Tetragonal Mg2BiVN4 from first principles

Mg2BiVN4 was modelled from Mg2BiNbN4 (I-4m2; itself made from MgZrN2 by substitution) by replacing Nb by V.

PBEsol: plane-wave DFT (VASP), gave the structure
PET-OMat-S: machine-learned potential, relaxed for itself
SCAN: meta-GGA DFT (VASP), at the PBEsol geometry

Computing times, on virtual CPUs of a shared server
Method | k-points | One run
PBEsol (VASP) | 9×9×9 | 3.2 min on 2 CPUs
SCAN (VASP) | 9×9×9 | 8.9 min on 2 CPUs
PET-OMat-S | n/a | under 1 s on 1 CPU
One run is the wall time to compute the 8-atom cell from scratch, at fixed geometry with those k-points, plus any analysis of its bands, orbitals and charges, which differs between methods.

A machine-learned potential finds that this structure, once disturbed, distorts and gains at least 227 meV per atom. The density of states is a broadened average over interpolated bands, and can be 20% or more from the value at the Fermi level itself. Bulk Mg2BiVN4 was computed with parallel spins. At its relaxed geometry under PBEsol, the lower of two antiparallel starts ends within 15 meV per magnetic atom, so the true order is left open.

Property | PBEsol | PET-OMat-S | SCAN
Formation energy (eV/atom) | −0.334 | −0.233 | n/a
Spin moment per atom (μB) | 0.12 | n/a | 0.18
Volume per atom (Å³) | 11.09 | 11.55 | n/a
Density of states at E_F (states/eV per atom) | 0.46 | n/a | 0.27

It has no band gap in PBEsol, and the states at the Fermi level are mainly V d.

At 0 K, PET-OMat-S finds it unstable, with imaginary vibration at the zone centre (down to 376i cm⁻¹).

{"space_group": "I-4m2 (No. 119)", "abc_angstrom": [4.419, 4.419, 9.089], "angles": [90, 90, 90], "sites": [["N", "4f", 0.5, 0, 0.0052], ["N", "4e", 0, 0, 0.2252], ["Mg", "2b", 0, 0, 0.5], ["Mg", "2d", 0.5, 0, 0.25], ["V", "2a", 0, 0, 0], ["Bi", "2c", 0, 0.5, 0.25]]}